Crystal record: Ni5Al2In (Cmmm)

This crystal was modelled from Ni5Al3 (Cmmm) by replacing 33.3% of the Al by In in an ordered pattern.

How was it computed?
Structure relaxed by r2SCAN in the program VASP. Relaxed separately: the machine-learned potential PET-OMat-S.

Computing times, on virtual CPUs of a shared AMD EPYC server
Method | k-points | One run
r2SCAN (VASP) | 7×7×10 | not given
r2SCAN (GPAW) | 7×7×10 | 14 min on 8 CPUs
MGGAC (VASP) | 7×7×10 | not given
PET-OMat-S | n/a | under 1 s on 1 CPU
PBEsol+DMFT (w2dynamics) | 10×8×8 | not given
One run is the wall time to compute the 8-atom cell from scratch, at fixed geometry with those k-points, plus any analysis of its bands, orbitals and charges, which differs between methods. DMFT's k-points and times are for primitive cells, which can have fewer atoms, and one run covers its bands and all the iterations of its loop.

The properties listed below are for a state with no moment on Ni. The density of states is a broadened average over interpolated bands, and can be 20% or more from the value at the Fermi level itself.

What does the calculation predict?
Property | r2SCAN | PET-OMat-S
Formation energy (eV/atom) | −0.361 | −0.361
Volume per atom (Å³) | 12.26 | 12.58
Bulk modulus (GPa) | n/a | 155
Density of states at E_F (states/eV per atom) | 0.48 | n/a

It has no band gap in r2SCAN, and the states at the Fermi level are mainly Ni d. Dynamical mean-field theory (PBEsol+DMFT in w2dynamics; U = 8.5 eV and J = 0.93 eV on Ni d) describes the paramagnet at 600 K. Such results depend on U and J. The paramagnet is a Fermi liquid. It has a mass enhancement of 1.3 and no large unscreened d moment.

What is known of its stability?
At 0 K, PET-OMat-S finds no imaginary vibration in a supercell of 64 atoms.

Where are the atoms?
The crystal is orthorhombic (Cmmm). Its primitive cell in POSCAR format:
Ni5Al2In
1.0
3.4559 -3.7996 0
3.4559 3.7996 0
0 0 3.735
In Al Ni
1 2 5
Direct
0.5 0.5 0
0.7833 0.2167 0.5
0.2167 0.7833 0.5
0 0 0
0 0.5 0
0.5 0 0
0.2529 0.2529 0.5
0.7471 0.7471 0.5